Relaxed structures: BaYIn2

In BaYIn2, one Ba atom in 8 was replaced by Ca, Sr or La. All runs used one cell of 32 atoms, in which the atoms and the lattice relaxed.

BaYIn2 (P4/mmm), relaxed in HSE06:
{"group": "P4/mmm", "cell": {"a": 3.983, "c": 8.085}, "sites": [["Ba", "1a", 0, 0, 0], ["In", "2h", 0.5, 0.5, 0.2968], ["Y", "1b", 0, 0, 0.5]]}

BaYIn2 (P4/mmm), relaxed in HISS:
{"group": "P4/mmm", "cell": {"a": 3.985, "c": 8.063}, "sites": [["Ba", "1a", 0, 0, 0], ["In", "2h", 0.5, 0.5, 0.2975], ["Y", "1b", 0, 0, 0.5]]}

Ca substituting for Ba in BaYIn2 (P4/mmm), 1 in 8, relaxed in r2SCAN:
{"group": "I4/mmm", "cell": {"a": 11.228, "c": 16.013}, "sites": [["Ba", "2b", 0, 0, 0.5], ["Ba", "4c", 0, 0.5, 0], ["Ba", "8h", 0.2486, 0.2486, 0], ["Ca", "2a", 0, 0, 0], ["In", "16n", 0, 0.246, 0.1453], ["In", "16n", 0, 0.2485, 0.3512], ["Y", "4d", 0, 0.5, 0.25], ["Y", "4e", 0, 0, 0.2475], ["Y", "8f", 0.25, 0.25, 0.25]]}

Ca substituting for Ba in BaYIn2 (P4/mmm), 1 in 8, relaxed in PBEsol:
{"group": "I4/mmm", "cell": {"a": 11.004, "c": 15.879}, "sites": [["Ba", "2b", 0, 0, 0.5], ["Ba", "4c", 0, 0.5, 0], ["Ba", "8h", 0.249, 0.249, 0], ["Ca", "2a", 0, 0, 0], ["In", "16n", 0, 0.2461, 0.144], ["In", "16n", 0, 0.2485, 0.3527], ["Y", "4d", 0, 0.5, 0.25], ["Y", "4e", 0, 0, 0.2479], ["Y", "8f", 0.25, 0.25, 0.25]]}

Ca substituting for Ba in BaYIn2 (P4/mmm), 1 in 8, relaxed in r2SCAN+SOC:
{"group": "I4/mmm", "cell": {"a": 11.225, "c": 16.002}, "sites": [["Ba", "2b", 0, 0, 0.5], ["Ba", "4c", 0, 0.5, 0], ["Ba", "8h", 0.2486, 0.2486, 0], ["Ca", "2a", 0, 0, 0], ["In", "16n", 0, 0.2461, 0.1454], ["In", "16n", 0, 0.2485, 0.3511], ["Y", "4d", 0, 0.5, 0.25], ["Y", "4e", 0, 0, 0.2475], ["Y", "8f", 0.25, 0.25, 0.25]]}

Ca substituting for Ba in BaYIn2 (P4/mmm), 1 in 8, relaxed in HSE06:
{"group": "I4/mmm", "cell": {"a": 11.229, "c": 16.039}, "sites": [["Ba", "2b", 0, 0, 0.5], ["Ba", "4c", 0, 0.5, 0], ["Ba", "8h", 0.2485, 0.2485, 0], ["Ca", "2a", 0, 0, 0], ["In", "16n", 0, 0.2464, 0.1453], ["In", "16n", 0, 0.2484, 0.3517], ["Y", "4d", 0, 0.5, 0.25], ["Y", "4e", 0, 0, 0.2475], ["Y", "8f", 0.25, 0.25, 0.25]]}

Ca substituting for Ba in BaYIn2 (P4/mmm), 1 in 8, relaxed in HISS:
{"group": "I4/mmm", "cell": {"a": 11.235, "c": 15.999}, "sites": [["Ba", "2b", 0, 0, 0.5], ["Ba", "4c", 0, 0.5, 0], ["Ba", "8h", 0.2486, 0.2486, 0], ["Ca", "2a", 0, 0, 0], ["In", "16n", 0, 0.2466, 0.1457], ["In", "16n", 0, 0.2483, 0.3513], ["Y", "4d", 0, 0.5, 0.25], ["Y", "4e", 0, 0, 0.2475], ["Y", "8f", 0.25, 0.25, 0.25]]}

Sr substituting for Ba in BaYIn2 (P4/mmm), 1 in 8, relaxed in r2SCAN:
{"group": "I4/mmm", "cell": {"a": 11.248, "c": 16.07}, "sites": [["Ba", "2b", 0, 0, 0.5], ["Ba", "4c", 0, 0.5, 0], ["Ba", "8h", 0.2499, 0.2499, 0], ["In", "16n", 0, 0.248, 0.1469], ["In", "16n", 0, 0.2491, 0.3512], ["Sr", "2a", 0, 0, 0], ["Y", "4d", 0, 0.5, 0.25], ["Y", "4e", 0, 0, 0.2486], ["Y", "8f", 0.25, 0.25, 0.25]]}

Sr substituting for Ba in BaYIn2 (P4/mmm), 1 in 8, relaxed in PBEsol:
{"group": "I4/mmm", "cell": {"a": 11.025, "c": 15.929}, "sites": [["Ba", "2b", 0, 0, 0.5], ["Ba", "4c", 0, 0.5, 0], ["Ba", "8h", 0.2498, 0.2498, 0.5], ["In", "16n", 0, 0.2482, 0.1455], ["In", "16n", 0, 0.249, 0.3527], ["Sr", "2a", 0, 0, 0], ["Y", "4d", 0, 0.5, 0.25], ["Y", "4e", 0, 0, 0.2488], ["Y", "8f", 0.25, 0.25, 0.25]]}

Sr substituting for Ba in BaYIn2 (P4/mmm), 1 in 8, relaxed in r2SCAN+SOC:
{"group": "I4/mmm", "cell": {"a": 11.245, "c": 16.061}, "sites": [["Ba", "2b", 0, 0, 0.5], ["Ba", "4c", 0, 0.5, 0], ["Ba", "8h", 0.2499, 0.2499, 0], ["In", "16n", 0, 0.2481, 0.1469], ["In", "16n", 0, 0.2491, 0.3511], ["Sr", "2a", 0, 0, 0], ["Y", "4d", 0, 0.5, 0.25], ["Y", "4e", 0, 0, 0.2486], ["Y", "8f", 0.25, 0.25, 0.25]]}

Sr substituting for Ba in BaYIn2 (P4/mmm), 1 in 8, relaxed in HSE06:
{"group": "I4/mmm", "cell": {"a": 11.25, "c": 16.091}, "sites": [["Ba", "2b", 0, 0, 0.5], ["Ba", "4c", 0, 0.5, 0], ["Ba", "8h", 0.2497, 0.2497, 0], ["In", "16n", 0, 0.2483, 0.1467], ["In", "16n", 0, 0.249, 0.3516], ["Sr", "2a", 0, 0, 0], ["Y", "4d", 0, 0.5, 0.25], ["Y", "4e", 0, 0, 0.2487], ["Y", "8f", 0.25, 0.25, 0.25]]}

Sr substituting for Ba in BaYIn2 (P4/mmm), 1 in 8, relaxed in HISS:
{"group": "I4/mmm", "cell": {"a": 11.257, "c": 16.044}, "sites": [["Ba", "2b", 0, 0, 0.5], ["Ba", "4c", 0, 0.5, 0], ["Ba", "8h", 0.2498, 0.2498, 0], ["In", "16n", 0, 0.2483, 0.1472], ["In", "16n", 0, 0.249, 0.3513], ["Sr", "2a", 0, 0, 0], ["Y", "4d", 0, 0.5, 0.25], ["Y", "4e", 0, 0, 0.2488], ["Y", "8f", 0.25, 0.25, 0.25]]}

La substituting for Ba in BaYIn2 (P4/mmm), 1 in 8, relaxed in r2SCAN:
{"group": "I4/mmm", "cell": {"a": 11.218, "c": 16.036}, "sites": [["Ba", "2b", 0, 0, 0.5], ["Ba", "4c", 0, 0.5, 0], ["Ba", "8h", 0.248, 0.248, 0.5], ["In", "16n", 0, 0.2441, 0.1442], ["In", "16n", 0, 0.2503, 0.3505], ["La", "2a", 0, 0, 0], ["Y", "4d", 0, 0.5, 0.25], ["Y", "4e", 0, 0, 0.2517], ["Y", "8f", 0.25, 0.25, 0.25]]}

La substituting for Ba in BaYIn2 (P4/mmm), 1 in 8, relaxed in PBEsol:
{"group": "I4/mmm", "cell": {"a": 11.006, "c": 15.867}, "sites": [["Ba", "2b", 0, 0, 0.5], ["Ba", "4c", 0, 0.5, 0], ["Ba", "8h", 0.2476, 0.2476, 0.5], ["In", "16n", 0, 0.2444, 0.1429], ["In", "16n", 0, 0.25, 0.3518], ["La", "2a", 0, 0, 0], ["Y", "4d", 0, 0.5, 0.25], ["Y", "4e", 0, 0, 0.2513], ["Y", "8f", 0.25, 0.25, 0.25]]}

La substituting for Ba in BaYIn2 (P4/mmm), 1 in 8, relaxed in r2SCAN+SOC:
{"group": "I4/mmm", "cell": {"a": 11.215, "c": 16.027}, "sites": [["Ba", "2b", 0, 0, 0.5], ["Ba", "4c", 0, 0.5, 0], ["Ba", "8h", 0.248, 0.248, 0.5], ["In", "16n", 0, 0.244, 0.1442], ["In", "16n", 0, 0.2504, 0.3505], ["La", "2a", 0, 0, 0], ["Y", "4d", 0, 0.5, 0.25], ["Y", "4e", 0, 0, 0.2518], ["Y", "8f", 0.25, 0.25, 0.25]]}

La substituting for Ba in BaYIn2 (P4/mmm), 1 in 8, relaxed in HSE06:
{"group": "I4/mmm", "cell": {"a": 11.219, "c": 16.041}, "sites": [["Ba", "2b", 0, 0, 0.5], ["Ba", "4c", 0, 0.5, 0], ["Ba", "8h", 0.2478, 0.2478, 0.5], ["In", "16n", 0, 0.2439, 0.1438], ["In", "16n", 0, 0.2502, 0.3508], ["La", "2a", 0, 0, 0], ["Y", "4d", 0, 0.5, 0.25], ["Y", "4e", 0, 0, 0.252], ["Y", "8f", 0.25, 0.25, 0.25]]}

La substituting for Ba in BaYIn2 (P4/mmm), 1 in 8, relaxed in HISS:
{"group": "I4/mmm", "cell": {"a": 11.223, "c": 16.007}, "sites": [["Ba", "2b", 0, 0, 0.5], ["Ba", "4c", 0, 0.5, 0], ["Ba", "8h", 0.2477, 0.2477, 0.5], ["In", "16n", 0, 0.244, 0.1442], ["In", "16n", 0, 0.2502, 0.3506], ["La", "2a", 0, 0, 0], ["Y", "4d", 0, 0.5, 0.25], ["Y", "4e", 0, 0, 0.2521], ["Y", "8f", 0.25, 0.25, 0.25]]}
